Tetragonal Sr2MnSnO6 from first principles

This crystal was derived from Sr2TiSnO6 (I4/m; itself made from SrTiO3 by substitution) by replacing Ti by Mn.

GPAW relaxed the cell in PBEsol, with GPAW's PBE PAW data sets, plane waves to 800 eV, Gaussian smearing of 0.02 eV. A copy was also relaxed with the machine-learned potential SevenNet-0.

Computing times, on virtual CPUs of a shared server
Method | k-points | One run
PBEsol (GPAW) | 6×6×6 | 2.8 min on 8 CPUs
SevenNet-0 | n/a | under 1 s on 1 CPU
One run is the wall time to compute the 10-atom cell from scratch, at fixed geometry with those k-points, plus any analysis of its bands, orbitals and charges, which differs between methods.

The formation energy's elemental references include antiferromagnetic fcc Mn. The spins were started parallel, and another order may lie lower.

The crystal is tetragonal (I4/m). Its primitive cell in fractional coordinates:
a, b, c = 5.562, 5.562, 5.562 Å; α, β, γ = 120.72°, 120.72°, 88.76°
O 0.7839 0.3016 0.0854
O 0.3016 0.2161 0.5177
O 0.6984 0.7839 0.4823
O 0.2161 0.6984 0.9146
O 0.7412 0.7412 0
O 0.2588 0.2588 0
Mn 0.5 0.5 0
Sr 0.75 0.25 0.5
Sr 0.25 0.75 0.5
Sn 0 0 0

Method | Band gap (eV) | Formation energy (eV/atom) | Spin moment per atom (μB) | Volume per atom (Å³)
PBEsol | 0.76 | −2.299 | 0.30 | 12.03
SevenNet-0 | n/a | n/a | n/a | 12.68

In PBEsol the valence edge is mainly Mn d and O p; the conduction edge is mainly Mn d and O p.

At 0 K, SevenNet-0 finds a vibration that is very soft or unstable.